Tetragonal YScAs2 from first principles

YScAs2 was built from YScN2 (P4/mmm; itself made from ScN by substitution) by replacing N by As.

The geometry is from PBEsol (VASP, 520 eV cutoff) under symmetry constraints. Values from the machine-learned potential MACE-MPA-0 and PW91 (GPAW) follow a separate relaxation.

Computing times, on virtual CPUs of a shared server
Method | k-points | One run
PBEsol (VASP) | 10×10×7 | not given
PW91 (GPAW) | 10×10×7 | 3.3 min on 2 CPUs
r2SCAN (GPAW) | 10×10×7 | 4.9 min on 6 CPUs
HSE06 (VASP) | 6×6×4 | not given
MACE-MPA-0 | n/a | under 1 s on 1 CPU
One run is the wall time to compute the 4-atom cell from scratch, at fixed geometry with those k-points, plus any analysis of its bands, orbitals and charges, which differs between methods.

The density of states is a broadened average over interpolated bands, and can be 20% or more from the value at the Fermi level itself.

data_YScAs2
_symmetry_space_group_name_H-M 'P4/mmm'
_symmetry_Int_Tables_number 123
_cell_length_a 3.962
_cell_length_b 3.962
_cell_length_c 5.594
_cell_angle_alpha 90
_cell_angle_beta 90
_cell_angle_gamma 90
loop_
_atom_site_label
_atom_site_fract_x
_atom_site_fract_y
_atom_site_fract_z
As1 0 0 0.5
As2 0.5 0.5 0
Sc1 0 0 0
Y1 0.5 0.5 0.5

Formation energy (eV/atom): PBEsol gives −1.454, MACE-MPA-0 gives −1.421, PW91 gives −1.462
Volume per atom (Å³): PBEsol gives 21.95, MACE-MPA-0 gives 22.97, PW91 gives 22.74
Bulk modulus (GPa): PBEsol gives 86, MACE-MPA-0 gives 79
Density of states at E_F (states/eV per atom): PBEsol gives 0.12, PW91 gives 0.11
Shear modulus (GPa): PBEsol gives 55, MACE-MPA-0 gives 51
Highest phonon at Γ (cm⁻¹): PBEsol gives 237, MACE-MPA-0 gives 222

It has no band gap in PBEsol, and the states at the Fermi level are mainly As p, Sc d and Y d.

At 0 K, PBEsol finds no imaginary vibration at the zone centre.